Ta3V2Mo3 (Immm)

The starting structure is a calculated one from the Alexandria database (agm005579285).

Our DFT code relaxed the cell in r2SCAN, with our DFT code's soft PAW datasets, plane waves to 500 eV, Gaussian smearing of 0.1 eV. That geometry also served for the hybrid HSE06 (our DFT code). A copy was also relaxed with PBEsol (our DFT code) and the machine-learned potential SevenNet-0.

Computing times, on virtual CPUs of a shared AMD EPYC server
Method | k-points | One run
r2SCAN (our DFT code) | 12×12×12 | 1.7 min on 2 CPUs
r2SCAN (VASP) | 12×12×12 | not given
PBEsol (our DFT code) | 12×12×12 | 1.7 min on 1 CPU
r2SCAN+SOC (our DFT code) | 12×12×12 | 79 s on 6 CPUs
HSE06 (our DFT code) | 11×11×11 | 62 s on 16 CPUs
HSE12s (our DFT code) | 11×11×11 | 70 s on 16 CPUs
SevenNet-0 | n/a | under 1 s on 1 CPU
One run is the wall time to compute the 8-atom cell from scratch, at fixed geometry with those k-points, plus any analysis of its bands, orbitals and charges, which differs between methods.

HSE06 tends to make a metal's bands too wide and its moments too large, so a GGA is often nearer to measurement. The density of states is a broadened average over interpolated bands, and can be 20% or more from the value at the Fermi level itself.

The crystal is orthorhombic (Immm). Its primitive cell in fractional coordinates:
a, b, c = 3.18, 4.533, 9.239 Å; α, β, γ = 104.2°, 99.91°, 90°
V 0.7548 0.7548 0.5097
V 0.2452 0.2452 0.4903
Mo 0.5 0.5 0
Mo 0.3677 0.8677 0.7353
Mo 0.6323 0.1323 0.2647
Ta 0 0 0
Ta 0.1282 0.6282 0.2563
Ta 0.8718 0.3718 0.7437

Property | r2SCAN | HSE06 | PBEsol | SevenNet-0
Formation energy (eV/atom) | −0.138 | n/a | −0.128 | −0.161
Volume per atom (Å³) | 15.88 | n/a | 15.55 | 16.24
Bulk modulus (GPa) | n/a | n/a | 231 | 214
Density of states at E_F (states/eV per atom) | 0.81 | 0.64 | 0.84 | n/a
Shear modulus (GPa) | n/a | n/a | 87 | 43
Debye temperature from elasticity (K) | n/a | n/a | 354 | 253
Highest phonon at Γ (cm⁻¹) | n/a | n/a | 282 | 227

It has no band gap in r2SCAN, and the states at the Fermi level are mainly V d and Mo d. It has none in HSE06 or HSE12s either.

At 0 K, PBEsol finds no imaginary vibration at the zone centre.